Relaxed structures: SnGe3Se4

Biaxial strain was applied to SnGe3Se4 in the (001) plane. Positive strain is tensile. Indices refer to the conventional cell of the ordered crystal (Pm). The atoms and the rest of the lattice relaxed, so that the only stress is the imposed one.

SnGe3Se4 (Pm), -3% biaxial strain in the (001) plane, relaxed in rev-vdW-DF2 (VASP):
{"group": "Pm", "cell": {"a": 4.284, "b": 3.844, "c": 11.372, "beta": 90.71}, "sites": [["Ge", "1a", 0.895, 0, 0.1246], ["Ge", "1b", 0.1115, 0.5, 0.8845], ["Ge", "1b", 0.4047, 0.5, 0.3657], ["Se", "1a", 0.5138, 0, 0.8587], ["Se", "1a", 0.9975, 0, 0.3529], ["Se", "1b", 0.021, 0.5, 0.6603], ["Se", "1b", 0.4902, 0.5, 0.1421], ["Sn", "1a", 0.5662, 0, 0.6112]]}

SnGe3Se4 (Pm), -1.5% biaxial strain in the (001) plane, relaxed in rev-vdW-DF2 (VASP):
{"group": "Pm", "cell": {"a": 4.35, "b": 3.904, "c": 11.281, "beta": 90.58}, "sites": [["Ge", "1a", 0.8833, 0, 0.1237], ["Ge", "1b", 0.1166, 0.5, 0.8805], ["Ge", "1b", 0.3911, 0.5, 0.3685], ["Se", "1a", 0.5133, 0, 0.8623], ["Se", "1a", 0.9952, 0, 0.3523], ["Se", "1b", 0.0285, 0.5, 0.6542], ["Se", "1b", 0.4889, 0.5, 0.1445], ["Sn", "1a", 0.5831, 0, 0.6141]]}

SnGe3Se4 (Pm), +1.5% biaxial strain in the (001) plane, relaxed in rev-vdW-DF2 (VASP):
{"group": "Pm", "cell": {"a": 4.482, "b": 4.023, "c": 11.135, "beta": 90.34}, "sites": [["Ge", "1a", 0.8768, 0, 0.1232], ["Ge", "1b", 0.1188, 0.5, 0.8788], ["Ge", "1b", 0.3821, 0.5, 0.3707], ["Se", "1a", 0.005, 0, 0.3517], ["Se", "1a", 0.4987, 0, 0.8632], ["Se", "1b", 0.0223, 0.5, 0.6507], ["Se", "1b", 0.5001, 0.5, 0.1461], ["Sn", "1a", 0.5963, 0, 0.6156]]}

SnGe3Se4 (Pm), +3% biaxial strain in the (001) plane, relaxed in rev-vdW-DF2 (VASP):
{"group": "Pm", "cell": {"a": 4.549, "b": 4.082, "c": 11.05, "beta": 90.27}, "sites": [["Ge", "1a", 0.8738, 0, 0.1227], ["Ge", "1b", 0.1204, 0.5, 0.8791], ["Ge", "1b", 0.3782, 0.5, 0.3718], ["Se", "1a", 0.0107, 0, 0.3514], ["Se", "1a", 0.4912, 0, 0.8632], ["Se", "1b", 0.0176, 0.5, 0.6499], ["Se", "1b", 0.5062, 0.5, 0.1466], ["Sn", "1a", 0.6019, 0, 0.6152]]}

SnGe3Se4 (Pm), +3% biaxial strain in the (001) plane, other dimensions held, relaxed in rev-vdW-DF2 (VASP):
{"group": "Pm", "cell": {"a": 4.549, "b": 4.082, "c": 11.212, "beta": 90.42}, "sites": [["Ge", "1a", 0.8727, 0, 0.1257], ["Ge", "1b", 0.1219, 0.5, 0.8764], ["Ge", "1b", 0.3782, 0.5, 0.3695], ["Se", "1a", 0.0084, 0, 0.3513], ["Se", "1a", 0.4943, 0, 0.8623], ["Se", "1b", 0.0196, 0.5, 0.6502], ["Se", "1b", 0.503, 0.5, 0.1471], ["Sn", "1a", 0.602, 0, 0.6177]]}
